Computed properties of RbNaLi2Se4 (P-3m1)

This crystal was built from KLiS2 (P63/mmc; itself made from LiO by substitution) by replacing S by Se, then replacing K by Na, then making a 2 + 2 superlattice of Na and Rb (0001) planes (on the ordered crystal's own axes).

VASP relaxed the cell in PBEsol, with PBE PAW potentials (Li_sv, Na_pv, Se, Rb_sv), a 520 eV cutoff, Gaussian smearing of 0.02 eV. That geometry also served for the hybrid HSE06@PBE (GPAW). A copy was also relaxed with the machine-learned potential PET-OMAD-S+D3(BJ).

Computing times, on virtual CPUs of a shared server
Method | k-points | One run
PBEsol (VASP) | 6×6×1 | not given
HSE06@PBE (GPAW) | 3×3×1 | 60 s on 4 CPUs
PET-OMAD-S+D3(BJ) | n/a | under 1 s on 1 CPU
One run is the wall time to compute the 16-atom cell from scratch, at fixed geometry with those k-points, plus any analysis of its bands, orbitals and charges, which differs between methods.

A machine-learned potential finds that this structure, once disturbed, distorts and gains at least 138 meV per atom.

Property | PBEsol | HSE06@PBE | PET-OMAD-S+D3(BJ)
Band gap (eV) | 0.54 | 1.42 | n/a
Formation energy (eV/atom) | −0.719 | n/a | −0.741
Volume per atom (Å³) | 25.08 | n/a | 23.41
Harmonic-mean electron mass (m_e) | 0.535 | n/a | n/a

In PBEsol the gap is indirect; the valence edge is mainly Se p; the conduction edge is mainly Se p and Se s.

At 0 K, PET-OMAD-S+D3(BJ) finds it unstable, with imaginary vibration at the zone centre (down to 34i cm⁻¹).

data_RbNaLi2Se4
_symmetry_space_group_name_H-M 'P-3m1'
_symmetry_Int_Tables_number 164
_cell_length_a 4.83
_cell_length_b 4.83
_cell_length_c 19.867
_cell_angle_alpha 90
_cell_angle_beta 90
_cell_angle_gamma 120
loop_
_atom_site_label
_atom_site_fract_x
_atom_site_fract_y
_atom_site_fract_z
Li1 0 0 0.2514
Li2 0 0 0
Li3 0 0 0.5
Se1 0.3333 0.6667 0.0624
Se2 0.6667 0.3333 0.4382
Se3 0.3333 0.6667 0.19
Se4 0.6667 0.3333 0.3141
Rb1 0.6667 0.3333 0.1259
Na1 0.3333 0.6667 0.3749